Relaxed structures: Y2Sc2InN5

In Y2Sc2InN5, one N atom in 15 (site 3 of 5) was replaced by C or Si. All runs used one cell of 30 atoms, in which the atoms and the lattice relaxed.

Y2Sc2InN5 (R3m), relaxed in r2SCAN:
{"group": "R3m", "cell": {"a": 3.332, "c": 40.316}, "sites": [["In", "3a", 0, 0, 0.3987], ["N", "3a", 0, 0, 0.0983], ["N", "3a", 0, 0, 0.3027], ["N", "3a", 0, 0, 0.5015], ["N", "3a", 0, 0, 0.6982], ["N", "3a", 0, 0, 0.8983], ["Sc", "3a", 0, 0, 0.0016], ["Sc", "3a", 0, 0, 0.2002], ["Y", "3a", 0, 0, 0.6009], ["Y", "3a", 0, 0, 0.7995]]}

C substituting for N (site 3 of 5) in Y2Sc2InN5 (R3m), 1 in 15, relaxed in r2SCAN:
30
Lattice="5.0126 -2.894 -0.001 5.0126 2.8941 -0.0005 -1.6728 0.9658 13.4686" pbc="T T T"
Sc -0.001 0 0.061
Sc 3.341 -0.002 0.06
Sc 6.685 0.002 0.06
N 3.341 -1.929 1.267
N 1.671 0.964 1.268
N 5.013 0.965 1.268
In 1.67 -0.964 2.638
In 5.013 -0.964 2.627
In 3.342 1.929 2.628
N 0.002 -0.001 3.949
N 3.34 -0.001 3.948
N 6.683 0.002 3.948
Y 3.356 -1.938 5.358
Y 1.67 0.983 5.358
Y 4.996 0.956 5.358
C 1.67 -0.964 6.821
N 5.012 -0.964 6.805
N 3.341 1.93 6.805
Sc -0.025 0.014 8.093
Sc 3.364 0.015 8.092
Sc 6.682 -0.027 8.092
N 3.347 -1.932 9.387
N 1.669 0.974 9.388
N 5.004 0.962 9.387
Y 1.669 -0.964 10.797
Y 5.011 -0.963 10.813
Y 3.34 1.93 10.814
N 0 0 12.24
N 3.338 0 12.239
N 6.682 0.003 12.239

C substituting for N (site 3 of 5) in Y2Sc2InN5 (R3m), 1 in 15, relaxed in PBEsol:
30
Lattice="4.983 -2.8769 -0.001 4.9831 2.8771 -0.0005 -1.6631 0.9602 13.3624" pbc="T T T"
Sc -0.001 0 0.058
Sc 3.322 -0.002 0.057
Sc 6.646 0.002 0.057
N 3.321 -1.918 1.245
N 1.661 0.958 1.247
N 4.984 0.959 1.246
In 1.66 -0.959 2.618
In 4.983 -0.959 2.608
In 3.322 1.918 2.608
N 0.002 -0.001 3.928
N 3.32 -0.001 3.927
N 6.644 0.003 3.927
Y 3.337 -1.926 5.318
Y 1.66 0.977 5.319
Y 4.967 0.951 5.318
C 1.66 -0.958 6.774
N 4.982 -0.958 6.754
N 3.321 1.918 6.755
Sc -0.026 0.015 8.031
Sc 3.345 0.016 8.03
Sc 6.642 -0.028 8.029
N 3.327 -1.921 9.31
N 1.659 0.968 9.311
N 4.974 0.956 9.31
Y 1.659 -0.958 10.71
Y 4.981 -0.958 10.726
Y 3.32 1.919 10.726
N 0 0 12.142
N 3.318 0 12.142
N 6.642 0.003 12.141

Si substituting for N (site 3 of 5) in Y2Sc2InN5 (R3m), 1 in 15, spin-polarized, relaxed in r2SCAN:
30
Lattice="5.0792 -2.9325 -0.0047 5.0774 2.9294 -0.0023 -1.7025 0.9829 13.6213" pbc="T T T"
Sc 5.07 -2.927 0.035
Sc 3.381 -0.02 0.038
Sc 6.785 0.011 0.035
N 3.388 -1.956 1.276
N 1.693 0.976 1.284
N 5.079 0.975 1.282
In 1.689 -0.975 2.628
In 5.084 -0.976 2.567
In 3.386 1.947 2.569
N 3.374 -0.01 3.949
N 6.773 0.013 3.946
N 0.014 -0.008 3.952
Y 3.468 -2.002 5.284
Y 4.99 0.928 5.292
Y 1.689 1.076 5.294
N 5.078 -0.969 6.887
N 3.376 1.949 6.889
Si 1.687 -0.974 7.011
Sc 6.766 -0.271 8.238
Sc -0.241 0.139 8.244
Sc 3.616 0.138 8.24
N 3.41 -1.969 9.579
N 1.68 1.024 9.588
N 5.03 0.962 9.586
Y 1.684 -0.972 10.877
Y 5.069 -0.971 10.992
Y 3.374 1.958 10.995
N -0.002 0.001 12.414
N 3.367 0 12.41
N 6.761 0.014 12.408

Si substituting for N (site 3 of 5) in Y2Sc2InN5 (R3m), 1 in 15, spin-polarized, relaxed in PBEsol:
30
Lattice="5.0442 -2.9123 -0.0001 5.0443 2.9125 0 -1.6816 0.9709 13.4997" pbc="T T T"
Sc 5.038 -2.909 0.037
Sc 3.358 -0.016 0.037
Sc 6.737 0.012 0.037
N 3.363 -1.942 1.256
N 1.682 0.97 1.262
N 5.045 0.971 1.262
In 1.679 -0.969 2.609
In 5.048 -0.969 2.551
In 3.363 1.938 2.552
N 0.015 -0.009 3.928
N 3.347 -0.01 3.927
N 6.727 0.019 3.927
Y 3.45 -1.992 5.252
Y 4.957 0.921 5.253
Y 1.681 1.072 5.253
N 5.045 -0.97 6.827
N 3.363 1.941 6.827
Si 1.682 -0.971 6.963
Sc 6.725 -0.264 8.176
Sc -0.229 0.132 8.177
Sc 3.591 0.132 8.177
N 3.391 -1.958 9.492
N 1.681 1.004 9.492
N 5.015 0.955 9.492
Y 1.682 -0.971 10.79
Y 5.044 -0.969 10.893
Y 3.362 1.941 10.893
N 0.007 -0.004 12.301
N 3.355 -0.004 12.3
N 6.725 0.009 12.3
